Sc3ZrIn2C2 (P-3m1)

Sc3ZrIn2C2 was modelled from Hf3ZrIn2C2 (P3m1) by rearranging the Zr and Hf atoms into a pattern of space group P-3m1, then replacing Hf by Sc.

Method
VASP relaxed the cell in r2SCAN, with PBE PAW potentials (C, Sc_sv, Zr_sv, In_d), a 520 eV cutoff, Gaussian smearing of 0.1 eV. A copy was also relaxed with PBEsol (VASP) and the machine-learned potential PET-OMAD-S.

Computing times, on virtual CPUs of a shared Intel Xeon server
Method | k-points | One run
r2SCAN (VASP) | 12×12×1 | 3.6 min on 16 CPUs
PBEsol (VASP) | 12×12×1 | 2.1 min on 12 CPUs
MS-PBEl (VASP) | 12×12×1 | 6.8 min on 8 CPUs
PET-OMAD-S | n/a | under 1 s on 1 CPU
One run is the wall time to compute the 16-atom cell from scratch, at fixed geometry with those k-points, plus any analysis of its bands, orbitals and charges, which differs between methods.

The formation energy's elemental references include diamond-cubic C. The density of states is a broadened average over interpolated bands, and can be 20% or more from the value at the Fermi level itself.

Structure
data_Sc3ZrIn2C2
_symmetry_space_group_name_H-M 'P-3m1'
_symmetry_Int_Tables_number 164
_cell_length_a 3.355
_cell_length_b 3.355
_cell_length_c 30.454
_cell_angle_alpha 90
_cell_angle_beta 90
_cell_angle_gamma 120
loop_
_atom_site_label
_atom_site_fract_x
_atom_site_fract_y
_atom_site_fract_z
C1 0 0 0
C2 0 0 0.5
C3 0 0 0.2479
Zr1 0.6667 0.3333 0.2089
Sc1 0.3333 0.6667 0.2905
In1 0.3333 0.6667 0.1245
In2 0.6667 0.3333 0.3746
Sc2 0.6667 0.3333 0.0402
Sc3 0.3333 0.6667 0.4598

Properties
Property | r2SCAN | PBEsol | PET-OMAD-S
Formation energy (eV/atom) | −0.748 | −0.636 | −0.648
Volume per atom (Å³) | 18.56 | 18.02 | 18.02
Bulk modulus (GPa) | n/a | n/a | 85
Density of states within 0.4 eV of E_F (states/eV per atom) | 0.47 | 0.60 | n/a

It has no band gap in r2SCAN, and the states at the Fermi level are mainly Sc d and Zr d.

Stability
At 0 K, PET-OMAD-S finds no imaginary vibration in a supercell of 64 atoms.